Relaxed structures: Hf2Nb2Ti3C7

The amount of Zr in Hf2Nb2Ti3C7 was varied, by putting it in place of one Hf atom in cells of 42 and 28 atoms. In each cell the atoms and the lattice relaxed.

Zr substituting for Hf in Hf2Nb2Ti3C7 (R-3m), 16.7% Zr, relaxed in r2SCAN:
42
Lattice="4.7474 -2.7409 0.0003 4.7471 2.7405 0.0001 -1.5817 0.9132 18.0299" pbc="T T T"
Ti 0 0 0.004
Ti 3.165 0 0.004
Ti 6.329 0 0.004
C 1.583 -0.914 1.238
C 4.747 -0.914 1.238
C 3.165 1.827 1.238
Ti 3.165 -1.827 2.443
Ti 1.583 0.913 2.443
Ti 4.747 0.913 2.443
C 0 0 3.707
C 3.165 0 3.708
C 6.33 0 3.708
Hf 1.583 -0.914 5.026
Hf 4.748 -0.914 5.026
Hf 3.165 1.827 5.026
C 3.165 -1.827 6.429
C 1.583 0.913 6.428
C 4.748 0.913 6.429
Nb 0.001 -0.001 7.729
Nb 3.166 -0.001 7.729
Nb 6.331 -0.001 7.729
C 1.583 -0.914 9.008
C 4.748 -0.914 9.009
C 3.165 1.827 9.009
Nb 3.164 -1.827 10.29
Nb 1.582 0.914 10.29
Nb 4.747 0.914 10.291
C -0.009 0.005 11.587
C 3.175 0.005 11.587
C 6.33 -0.012 11.588
Zr 1.583 -0.914 13.003
Hf 4.748 -0.914 13.004
Hf 3.165 1.827 13.004
C 3.176 -1.833 14.334
C 1.583 0.925 14.334
C 4.737 0.907 14.334
Ti 0.001 0 15.595
Ti 3.165 -0.001 15.595
Ti 6.33 0 15.595
C 1.583 -0.914 16.801
C 4.748 -0.914 16.802
C 3.165 1.827 16.802

Zr substituting for Hf in Hf2Nb2Ti3C7 (R-3m), 16.7% Zr, relaxed in PBEsol:
42
Lattice="4.7115 -2.7202 0.0003 4.7111 2.7195 0.0001 -1.5697 0.9063 17.8947" pbc="T T T"
Ti 0 0 0.003
Ti 3.141 0 0.004
Ti 6.281 -0.001 0.004
C 1.571 -0.907 1.223
C 4.711 -0.907 1.223
C 3.141 1.813 1.223
Ti 3.141 -1.813 2.42
Ti 1.57 0.907 2.42
Ti 4.711 0.906 2.42
C 0 0 3.664
C 3.141 0 3.664
C 6.282 -0.001 3.664
Hf 1.571 -0.907 4.984
Hf 4.712 -0.907 4.984
Hf 3.141 1.813 4.984
C 3.141 -1.814 6.378
C 1.571 0.906 6.378
C 4.712 0.906 6.378
Nb 0.001 -0.001 7.667
Nb 3.142 -0.001 7.667
Nb 6.283 -0.001 7.667
C 1.571 -0.907 8.941
C 4.712 -0.907 8.942
C 3.141 1.813 8.942
Nb 3.14 -1.813 10.218
Nb 1.57 0.906 10.218
Nb 4.712 0.907 10.218
C -0.008 0.005 11.504
C 3.15 0.004 11.504
C 6.282 -0.01 11.504
Zr 1.571 -0.907 12.91
Hf 4.712 -0.907 12.91
Hf 3.141 1.813 12.91
C 3.151 -1.819 14.241
C 1.571 0.917 14.241
C 4.703 0.901 14.241
Ti 0.002 -0.001 15.482
Ti 3.141 -0.001 15.482
Ti 6.283 0 15.483
C 1.571 -0.907 16.68
C 4.712 -0.907 16.681
C 3.141 1.813 16.681

Zr substituting for Hf in Hf2Nb2Ti3C7 (R-3m), 25% Zr, relaxed in r2SCAN:
28
Lattice="-3.1664 0 0 1.5832 -2.7422 0 0 1.8281 36.0592" pbc="T T T"
C -1.583 -0.914 1.223
Ti 0 -1.828 2.431
C 0 0 3.69
Hf -1.583 -0.914 5.014
C 0 -1.828 6.411
Nb 0 0 7.71
C -1.583 -0.914 8.99
Nb 0 -1.828 10.273
C 0 0 11.561
Zr -1.583 -0.914 12.999
C 0 -1.828 14.362
Ti 0 0 15.61
C -1.583 -0.914 16.822
Ti -1.583 0.914 18.05
C 0 0 19.285
Ti -1.583 -0.914 20.491
C -1.583 0.914 21.752
Hf 0 0 23.075
C -1.583 -0.914 24.471
Nb -1.583 0.914 25.773
C 0 0 27.051
Nb -1.583 -0.914 28.329
C -1.583 0.914 29.63
Hf 0 0 31.027
C -1.583 -0.914 32.351
Ti -1.583 0.914 33.61
C 0 0 34.818
Ti 1.583 -0.914 36.05

Zr substituting for Hf in Hf2Nb2Ti3C7 (R-3m), 25% Zr, relaxed in PBEsol:
28
Lattice="-3.1425 0 0 1.5712 -2.7215 0 0 1.8143 35.7841" pbc="T T T"
C -1.571 -0.907 1.21
Ti 0 -1.814 2.408
C 0 0 3.649
Hf -1.571 -0.907 4.972
C 0 -1.814 6.361
Nb 0 0 7.649
C -1.571 -0.907 8.923
Nb 0 -1.814 10.2
C 0 0 11.479
Zr -1.571 -0.907 12.905
C 0 -1.814 14.264
Ti 0 0 15.495
C -1.571 -0.907 16.696
Ti -1.571 0.907 17.911
C 0 0 19.131
Ti -1.571 -0.907 20.328
C -1.571 0.907 21.57
Hf 0 0 22.892
C -1.571 -0.907 24.281
Nb -1.571 0.907 25.571
C 0 0 26.844
Nb -1.571 -0.907 28.117
C -1.571 0.907 29.407
Hf 0 0 30.796
C -1.571 -0.907 32.119
Ti -1.571 0.907 33.359
C 0 0 34.558
Ti 1.571 -0.907 35.776
